Relaxed structures: Mg3Zn4S2Se5

In Mg3Zn4S2Se5, one S atom in 6 (next to 4 Zn) was replaced by As or Sb. All runs used one cell of 42 atoms, in which the atoms and the lattice relaxed.

Mg3Zn4S2Se5 (R3m), relaxed in HSE06:
{"group": "R3m", "cell": {"a": 4.043, "c": 69.685}, "sites": [["Mg", "3a", 0, 0, 0.2867], ["Mg", "3a", 0, 0, 0.5692], ["Mg", "3a", 0, 0, 0.856], ["S", "3a", 0, 0, 0.4637], ["S", "3a", 0, 0, 0.8911], ["Se", "3a", 0, 0, 0.0377], ["Se", "3a", 0, 0, 0.1756], ["Se", "3a", 0, 0, 0.3237], ["Se", "3a", 0, 0, 0.6061], ["Se", "3a", 0, 0, 0.7515], ["Zn", "3a", 0, 0, 0.0024], ["Zn", "3a", 0, 0, 0.1402], ["Zn", "3a", 0, 0, 0.43], ["Zn", "3a", 0, 0, 0.7161]]}

As substituting for S (next to 4 Zn) in Mg3Zn4S2Se5 (R3m), 1 in 6, spin-polarized, relaxed in HSE06:
42
Lattice="-6.0996 3.5216 -0.0019 6.0994 3.5213 0.001 2.0276 -1.1706 -23.1593" pbc="T T T"
Zn -4.073 2.351 -23.014
Zn -0.007 2.351 -23.013
Zn 4.06 2.352 -23.012
Se -4.07 2.35 -20.54
Se -0.011 2.349 -20.539
Se 4.06 2.356 -20.538
Zn -0.001 0 -19.74
Zn -2.04 3.533 -19.744
Zn 2.02 3.521 -19.743
Se 0.009 -0.005 -17.262
Se -2.04 3.546 -17.267
Se 2.008 3.515 -17.266
Zn -2.043 1.18 -16.63
Zn 2.027 1.178 -16.394
Zn -0.007 4.699 -16.395
S 2.031 1.176 -14.082
S -0.003 4.696 -14.083
As -2.034 1.175 -14.005
Zn 4.065 2.293 -13.438
Zn -4.118 2.378 -13.446
Zn 0.047 2.376 -13.439
Se 4.067 2.337 -10.937
Se -4.074 2.352 -10.943
Se 0.009 2.352 -10.938
Mg -0.006 0.003 -10.007
Mg -2.034 3.513 -10.008
Mg 2.04 3.526 -10.007
S -0.003 0.002 -7.546
S -2.034 3.518 -7.547
S 2.035 3.524 -7.546
Mg -2.034 1.174 -6.773
Mg 2.033 1.174 -6.783
Mg -0.001 4.695 -6.784
Se -2.033 1.174 -4.191
Se 2.033 1.174 -4.197
Se -0.001 4.695 -4.198
Mg -4.068 2.349 -3.255
Mg 0.001 2.349 -3.253
Mg 4.066 2.346 -3.252
Se -4.067 2.348 -0.665
Se 0 2.348 -0.663
Se 4.066 2.347 -0.662

As substituting for S (next to 4 Zn) in Mg3Zn4S2Se5 (R3m), 1 in 6, spin-polarized, relaxed in PBEsol:
42
Lattice="-6.0357 3.4847 -0.0005 6.0356 3.4846 0.0002 2.0106 -1.1608 -23.0399" pbc="T T T"
Zn -4.025 2.324 -22.851
Zn -0.002 2.324 -22.851
Zn 4.023 2.324 -22.851
Se -4.02 2.321 -20.411
Se -0.006 2.321 -20.411
Se 4.023 2.329 -20.411
Zn 0.005 -0.003 -19.622
Zn -2.013 3.492 -19.623
Zn 2.005 3.482 -19.622
Se 0.015 -0.009 -17.185
Se -2.013 3.503 -17.186
Se 1.995 3.476 -17.185
Zn -2.013 1.162 -16.453
Zn 2.011 1.162 -16.339
Zn -0.001 4.647 -16.339
As -2.013 1.162 -14.015
S 2.011 1.162 -14.037
S -0.001 4.647 -14.038
Zn -4.057 2.342 -13.412
Zn 0.031 2.342 -13.412
Zn 4.023 2.287 -13.411
Se -4.038 2.331 -10.943
Se 0.012 2.331 -10.943
Se 4.023 2.308 -10.942
Mg -0.013 0.007 -9.979
Mg -2.013 3.472 -9.979
Mg 2.023 3.492 -9.979
S -0.004 0.002 -7.525
S -2.013 3.481 -7.525
S 2.015 3.487 -7.525
Mg -2.013 1.162 -6.729
Mg 2.011 1.162 -6.742
Mg -0.001 4.647 -6.743
Se -2.012 1.161 -4.159
Se 2.012 1.162 -4.168
Se 0 4.646 -4.169
Mg -4.026 2.324 -3.194
Mg 0.002 2.324 -3.192
Mg 4.024 2.321 -3.192
Se -4.024 2.323 -0.612
Se 0 2.323 -0.61
Se 4.024 2.323 -0.61

As substituting for S (next to 4 Zn) in Mg3Zn4S2Se5 (R3m), 1 in 6, spin-polarized, relaxed in r2SCAN:
42
Lattice="-6.0729 3.5062 -0.0013 6.0728 3.506 0.0006 2.0206 -1.1666 -23.0617" pbc="T T T"
Zn -4.053 2.34 -22.894
Zn -0.004 2.339 -22.893
Zn 4.045 2.34 -22.893
Se -4.05 2.338 -20.437
Se -0.007 2.338 -20.436
Se 4.045 2.343 -20.436
Zn 0 0 -19.646
Zn -2.028 3.514 -19.648
Zn 2.016 3.506 -19.648
Se 0.011 -0.006 -17.188
Se -2.029 3.527 -17.19
Se 2.004 3.499 -17.19
Zn -2.03 1.172 -16.53
Zn 2.02 1.171 -16.33
Zn -0.004 4.677 -16.331
As -2.025 1.169 -13.982
S 2.023 1.17 -14.032
S -0.002 4.675 -14.032
Zn 4.047 2.296 -13.411
Zn -4.088 2.36 -13.415
Zn 0.035 2.359 -13.412
Se -4.057 2.342 -10.926
Se 0.008 2.343 -10.923
Se 4.048 2.328 -10.922
Mg -0.007 0.004 -9.987
Mg -2.025 3.498 -9.987
Mg 2.031 3.511 -9.987
S -0.003 0.002 -7.526
S -2.025 3.504 -7.527
S 2.026 3.508 -7.526
Mg 2.024 1.169 -6.752
Mg -0.001 4.675 -6.753
Mg -2.025 1.169 -6.743
Se -2.024 1.169 -4.166
Se 2.024 1.169 -4.172
Se 0 4.675 -4.173
Mg -4.05 2.338 -3.222
Mg 0.001 2.338 -3.221
Mg 4.048 2.336 -3.22
Se -4.049 2.338 -0.635
Se 0 2.338 -0.634
Se 4.048 2.337 -0.634

Sb substituting for S (next to 4 Zn) in Mg3Zn4S2Se5 (R3m), 1 in 6, spin-polarized, relaxed in HSE06:
42
Lattice="-6.1256 3.5366 0.0035 6.1259 3.5371 -0.0017 2.0518 -1.1846 -23.2078" pbc="T T T"
Zn -4.07 2.35 -23.076
Zn 0.01 2.35 -23.077
Zn 4.095 2.353 -23.079
Se -4.061 2.344 -20.601
Se 0.003 2.345 -20.602
Se 4.096 2.362 -20.603
Zn 0.03 -0.017 -19.818
Zn -2.029 3.548 -19.812
Zn 2.038 3.52 -19.814
Se 0.045 -0.026 -17.339
Se 2.027 3.513 -17.334
Se -2.029 3.562 -17.332
Zn -2.023 1.168 -16.788
Zn 2.054 1.171 -16.442
Zn 0.013 4.709 -16.441
S 2.045 1.175 -14.119
S 0.005 4.715 -14.117
Sb -2.04 1.178 -14.028
Zn 4.086 2.18 -13.428
Zn -4.229 2.442 -13.413
Zn 0.155 2.445 -13.426
Se 4.083 2.335 -10.922
Se -4.107 2.371 -10.91
Se 0.019 2.37 -10.92
Mg -0.016 0.009 -9.992
Mg -2.042 3.523 -9.992
Mg 2.053 3.544 -9.994
S -0.007 0.004 -7.532
S -2.042 3.531 -7.532
S 2.047 3.54 -7.533
Mg -2.042 1.179 -6.762
Mg 2.042 1.179 -6.784
Mg 0 4.716 -6.783
Se -2.041 1.178 -4.181
Se 2.043 1.18 -4.198
Se 0 4.715 -4.196
Mg -4.086 2.359 -3.263
Mg 0.004 2.359 -3.261
Mg 4.085 2.354 -3.262
Se -4.083 2.357 -0.674
Se 0.002 2.357 -0.669
Se 4.085 2.357 -0.671

Sb substituting for S (next to 4 Zn) in Mg3Zn4S2Se5 (R3m), 1 in 6, spin-polarized, relaxed in PBEsol:
42
Lattice="-6.0672 3.5029 0.0017 6.0672 3.503 -0.0008 2.0272 -1.1704 -23.0609" pbc="T T T"
Zn -4.038 2.331 -22.891
Zn 0.003 2.331 -22.891
Zn 4.05 2.335 -22.892
Se -4.029 2.326 -20.447
Se -0.005 2.326 -20.447
Se 4.05 2.344 -20.448
Zn 0.021 -0.012 -19.676
Zn -2.017 3.518 -19.673
Zn 2.012 3.491 -19.674
Se 0.038 -0.022 -17.23
Se -2.017 3.535 -17.227
Se 1.998 3.482 -17.228
Zn -2.014 1.163 -16.637
Zn 2.028 1.164 -16.361
Zn 0.006 4.667 -16.36
S 2.024 1.166 -14.053
S 0.003 4.67 -14.052
Sb -2.021 1.167 -14
Zn 4.046 2.165 -13.382
Zn -4.187 2.417 -13.376
Zn 0.148 2.419 -13.382
Se -4.069 2.349 -10.906
Se 0.022 2.348 -10.91
Se 4.045 2.309 -10.911
Mg -0.017 0.01 -9.957
Mg -2.022 3.485 -9.957
Mg 2.038 3.512 -9.958
S -0.006 0.004 -7.504
S -2.022 3.495 -7.504
S 2.03 3.507 -7.504
Mg -2.022 1.167 -6.713
Mg 2.023 1.168 -6.74
Mg 0.001 4.67 -6.739
Se 2.023 1.169 -4.164
Se 0 4.67 -4.163
Se -2.021 1.167 -4.144
Mg -4.048 2.337 -3.203
Mg 0.005 2.337 -3.198
Mg 4.046 2.33 -3.199
Se -4.045 2.336 -0.621
Se 0 2.336 -0.614
Se 4.045 2.335 -0.615

Sb substituting for S (next to 4 Zn) in Mg3Zn4S2Se5 (R3m), 1 in 6, spin-polarized, relaxed in r2SCAN:
42
Lattice="-6.1002 3.5219 0.0029 6.1004 3.5223 -0.0014 2.0416 -1.1787 -23.1203" pbc="T T T"
Zn -4.056 2.342 -22.968
Zn 0.007 2.342 -22.969
Zn 4.076 2.345 -22.971
Se -4.047 2.336 -20.509
Se 0 2.337 -20.51
Se 4.077 2.353 -20.511
Zn 0.026 -0.015 -19.734
Zn -2.024 3.534 -19.73
Zn 2.028 3.508 -19.731
Se 0.042 -0.024 -17.273
Se -2.023 3.549 -17.267
Se 2.015 3.5 -17.268
Zn -2.019 1.165 -16.712
Zn 2.043 1.168 -16.385
Zn 0.01 4.691 -16.384
S 2.036 1.171 -14.074
S 0.004 4.695 -14.073
Sb -2.031 1.173 -14.011
Zn 4.069 2.179 -13.402
Zn -4.205 2.428 -13.39
Zn 0.147 2.431 -13.401
Se 4.066 2.324 -10.909
Se -4.09 2.361 -10.899
Se 0.02 2.36 -10.907
Mg -0.016 0.009 -9.975
Mg -2.033 3.507 -9.976
Mg 2.047 3.53 -9.977
S -0.006 0.003 -7.514
S -2.033 3.516 -7.514
S 2.039 3.525 -7.515
Mg 2.034 1.174 -6.755
Mg 0.001 4.696 -6.754
Mg -2.033 1.174 -6.734
Se -2.032 1.173 -4.157
Se 2.034 1.175 -4.172
Se 0 4.695 -4.171
Mg -4.069 2.349 -3.232
Mg 0.004 2.349 -3.229
Mg 4.068 2.344 -3.231
Se -4.066 2.348 -0.646
Se 0.001 2.348 -0.641
Se 4.067 2.347 -0.643
